Relaxed structures: PrMo2Si2C

Biaxial strain was applied to PrMo2Si2C in the (001) plane. Positive strain is tensile. Indices refer to the conventional cell of the ordered crystal (P4/mmm). The atoms and the rest of the lattice relaxed, so that the only stress is the imposed one.

PrMo2Si2C (P4/mmm), relaxed in vdW-DF3-opt1 (Quantum ESPRESSO):
{"group": "P4/mmm", "cell": {"a": 4.212, "c": 5.426}, "sites": [["C", "1b", 0, 0, 0.5], ["Mo", "2e", 0, 0.5, 0.5], ["Pr", "1a", 0, 0, 0], ["Si", "2h", 0.5, 0.5, 0.2224]]}

PrMo2Si2C (P4/mmm), relaxed in r2SCAN+rVV10 (VASP):
{"group": "P4/mmm", "cell": {"a": 4.215, "c": 5.434}, "sites": [["C", "1b", 0, 0, 0.5], ["Mo", "2e", 0, 0.5, 0.5], ["Pr", "1a", 0, 0, 0], ["Si", "2h", 0.5, 0.5, 0.2223]]}

PrMo2Si2C (P4/mmm), -0.75% biaxial strain in the (001) plane, relaxed in r2SCAN (VASP):
{"group": "P4/mmm", "cell": {"a": 4.192, "c": 5.47}, "sites": [["C", "1b", 0, 0, 0.5], ["Mo", "2e", 0, 0.5, 0.5], ["Pr", "1a", 0, 0, 0], ["Si", "2h", 0.5, 0.5, 0.2212]]}

PrMo2Si2C (P4/mmm), -0.75% biaxial strain in the (001) plane, relaxed in PBEsol (VASP):
{"group": "P4/mmm", "cell": {"a": 4.162, "c": 5.425}, "sites": [["C", "1b", 0, 0, 0.5], ["Mo", "2e", 0, 0.5, 0.5], ["Pr", "1a", 0, 0, 0], ["Si", "2h", 0.5, 0.5, 0.2214]]}

PrMo2Si2C (P4/mmm), -0.75% biaxial strain in the (001) plane, relaxed in vdW-DF3-opt1 (Quantum ESPRESSO):
{"group": "P4/mmm", "cell": {"a": 4.18, "c": 5.451}, "sites": [["C", "1b", 0, 0, 0.5], ["Mo", "2e", 0, 0.5, 0.5], ["Pr", "1a", 0, 0, 0], ["Si", "2h", 0.5, 0.5, 0.221]]}

PrMo2Si2C (P4/mmm), -0.75% biaxial strain in the (001) plane, relaxed in r2SCAN+rVV10 (VASP):
{"group": "P4/mmm", "cell": {"a": 4.183, "c": 5.457}, "sites": [["C", "1b", 0, 0, 0.5], ["Mo", "2e", 0, 0.5, 0.5], ["Pr", "1a", 0, 0, 0], ["Si", "2h", 0.5, 0.5, 0.221]]}

PrMo2Si2C (P4/mmm), -1.5% biaxial strain in the (001) plane, relaxed in r2SCAN (VASP):
{"group": "P4/mmm", "cell": {"a": 4.161, "c": 5.495}, "sites": [["C", "1b", 0, 0, 0.5], ["Mo", "2e", 0, 0.5, 0.5], ["Pr", "1a", 0, 0, 0], ["Si", "2h", 0.5, 0.5, 0.2198]]}

PrMo2Si2C (P4/mmm), -1.5% biaxial strain in the (001) plane, relaxed in PBEsol (VASP):
{"group": "P4/mmm", "cell": {"a": 4.131, "c": 5.451}, "sites": [["C", "1b", 0, 0, 0.5], ["Mo", "2e", 0, 0.5, 0.5], ["Pr", "1a", 0, 0, 0], ["Si", "2h", 0.5, 0.5, 0.22]]}

PrMo2Si2C (P4/mmm), -1.5% biaxial strain in the (001) plane, relaxed in vdW-DF3-opt1 (Quantum ESPRESSO):
{"group": "P4/mmm", "cell": {"a": 4.148, "c": 5.477}, "sites": [["C", "1b", 0, 0, 0.5], ["Mo", "2e", 0, 0.5, 0.5], ["Pr", "1a", 0, 0, 0], ["Si", "2h", 0.5, 0.5, 0.2197]]}

PrMo2Si2C (P4/mmm), -1.5% biaxial strain in the (001) plane, relaxed in r2SCAN+rVV10 (VASP):
{"group": "P4/mmm", "cell": {"a": 4.152, "c": 5.482}, "sites": [["C", "1b", 0, 0, 0.5], ["Mo", "2e", 0, 0.5, 0.5], ["Pr", "1a", 0, 0, 0], ["Si", "2h", 0.5, 0.5, 0.2197]]}

PrMo2Si2C (P4/mmm), -2.25% biaxial strain in the (001) plane, relaxed in r2SCAN (VASP):
{"group": "P4/mmm", "cell": {"a": 4.129, "c": 5.522}, "sites": [["C", "1b", 0, 0, 0.5], ["Mo", "2e", 0, 0.5, 0.5], ["Pr", "1a", 0, 0, 0], ["Si", "2h", 0.5, 0.5, 0.2185]]}

PrMo2Si2C (P4/mmm), -2.25% biaxial strain in the (001) plane, relaxed in PBEsol (VASP):
{"group": "P4/mmm", "cell": {"a": 4.099, "c": 5.48}, "sites": [["C", "1b", 0, 0, 0.5], ["Mo", "2e", 0, 0.5, 0.5], ["Pr", "1a", 0, 0, 0], ["Si", "2h", 0.5, 0.5, 0.2186]]}

PrMo2Si2C (P4/mmm), -2.25% biaxial strain in the (001) plane, relaxed in vdW-DF3-opt1 (Quantum ESPRESSO):
{"group": "P4/mmm", "cell": {"a": 4.117, "c": 5.505}, "sites": [["C", "1b", 0, 0, 0.5], ["Mo", "2e", 0, 0.5, 0.5], ["Pr", "1a", 0, 0, 0], ["Si", "2h", 0.5, 0.5, 0.2183]]}

PrMo2Si2C (P4/mmm), -2.25% biaxial strain in the (001) plane, relaxed in r2SCAN+rVV10 (VASP):
{"group": "P4/mmm", "cell": {"a": 4.12, "c": 5.509}, "sites": [["C", "1b", 0, 0, 0.5], ["Mo", "2e", 0, 0.5, 0.5], ["Pr", "1a", 0, 0, 0], ["Si", "2h", 0.5, 0.5, 0.2184]]}

PrMo2Si2C (P4/mmm), -2.25% biaxial strain in the (001) plane, other dimensions held, relaxed in r2SCAN (VASP):
{"group": "P4/mmm", "cell": {"a": 4.129, "c": 5.445}, "sites": [["C", "1b", 0, 0, 0.5], ["Mo", "2e", 0, 0.5, 0.5], ["Pr", "1a", 0, 0, 0], ["Si", "2h", 0.5, 0.5, 0.2188]]}

PrMo2Si2C (P4/mmm), -2.25% biaxial strain in the (001) plane, other dimensions held, relaxed in PBEsol (VASP):
{"group": "P4/mmm", "cell": {"a": 4.099, "c": 5.401}, "sites": [["C", "1b", 0, 0, 0.5], ["Mo", "2e", 0, 0.5, 0.5], ["Pr", "1a", 0, 0, 0], ["Si", "2h", 0.5, 0.5, 0.2191]]}

PrMo2Si2C (P4/mmm), -2.25% biaxial strain in the (001) plane, other dimensions held, relaxed in vdW-DF3-opt1 (Quantum ESPRESSO):
{"group": "P4/mmm", "cell": {"a": 4.117, "c": 5.427}, "sites": [["C", "1b", 0, 0, 0.5], ["Mo", "2e", 0, 0.5, 0.5], ["Pr", "1a", 0, 0, 0], ["Si", "2h", 0.5, 0.5, 0.2187]]}

PrMo2Si2C (P4/mmm), -2.25% biaxial strain in the (001) plane, other dimensions held, relaxed in r2SCAN+rVV10 (VASP):
{"group": "P4/mmm", "cell": {"a": 4.12, "c": 5.434}, "sites": [["C", "1b", 0, 0, 0.5], ["Mo", "2e", 0, 0.5, 0.5], ["Pr", "1a", 0, 0, 0], ["Si", "2h", 0.5, 0.5, 0.2187]]}
